Relaxed structures: ZnSe

A uniaxial stress strained ZnSe along [110]. Positive strain is tensile. The atoms and the rest of the lattice relaxed, so that the only stress is the imposed one.

ZnSe (F-43m), relaxed in SCAN (GPAW):
{"group": "F-43m", "cell": {"a": 5.637}, "sites": [["Se", "4c", 0.25, 0.25, 0.25], ["Zn", "4a", 0, 0, 0]]}

ZnSe (F-43m), -0.5% uniaxial strain along [110], relaxed in r2SCAN (VASP):
{"group": "Imm2", "cell": {"a": 3.986, "b": 4.006, "c": 5.68}, "sites": [["Se", "2b", 0, 0.5, 0.2496], ["Zn", "2a", 0, 0, 0.0004]]}

ZnSe (F-43m), +0.5% uniaxial strain along [110], relaxed in r2SCAN (VASP):
{"group": "Imm2", "cell": {"a": 4.005, "b": 4.026, "c": 5.649}, "sites": [["Se", "2b", 0, 0.5, 0.7504], ["Zn", "2a", 0, 0, 0.9996]]}

ZnSe (F-43m), +0.5% uniaxial strain along [110], relaxed in PBEsol (VASP):
{"group": "Imm2", "cell": {"a": 3.987, "b": 4.007, "c": 5.621}, "sites": [["Se", "2b", 0, 0.5, 0.7504], ["Zn", "2a", 0, 0, 0.9996]]}

ZnSe (F-43m), +0.5% uniaxial strain along [110], relaxed in SCAN (GPAW):
{"group": "Imm2", "cell": {"a": 3.987, "b": 4.006, "c": 5.62}, "sites": [["Se", "2b", 0, 0.5, 0.7504], ["Zn", "2a", 0, 0, 0.9996]]}

ZnSe (F-43m), +1% uniaxial strain along [110], relaxed in r2SCAN (VASP):
{"group": "Imm2", "cell": {"a": 4.005, "b": 4.046, "c": 5.632}, "sites": [["Se", "2b", 0, 0.5, 0.7509], ["Zn", "2a", 0, 0, 0.9991]]}

ZnSe (F-43m), +1% uniaxial strain along [110], relaxed in PBEsol (VASP):
{"group": "Imm2", "cell": {"a": 3.987, "b": 4.027, "c": 5.604}, "sites": [["Se", "2b", 0, 0.5, 0.7509], ["Zn", "2a", 0, 0, 0.9991]]}

ZnSe (F-43m), +1% uniaxial strain along [110], relaxed in SCAN (GPAW):
{"group": "Imm2", "cell": {"a": 3.987, "b": 4.026, "c": 5.602}, "sites": [["Se", "2b", 0, 0.5, 0.7509], ["Zn", "2a", 0, 0, 0.9991]]}

ZnSe (F-43m), +1% uniaxial strain along [110], other dimensions held, relaxed in r2SCAN (VASP):
{"group": "Imm2", "cell": {"a": 4.006, "b": 4.046, "c": 5.665}, "sites": [["Se", "2b", 0, 0.5, 0.7508], ["Zn", "2a", 0, 0, 0.9992]]}

ZnSe (F-43m), +1% uniaxial strain along [110], other dimensions held, relaxed in PBEsol (VASP):
{"group": "Imm2", "cell": {"a": 3.987, "b": 4.027, "c": 5.638}, "sites": [["Se", "2b", 0, 0.5, 0.7509], ["Zn", "2a", 0, 0, 0.9991]]}

ZnSe (F-43m), +1% uniaxial strain along [110], other dimensions held, relaxed in SCAN (GPAW):
{"group": "Imm2", "cell": {"a": 3.986, "b": 4.026, "c": 5.637}, "sites": [["Se", "2b", 0, 0.5, 0.2491], ["Zn", "2a", 0, 0, 0.0009]]}
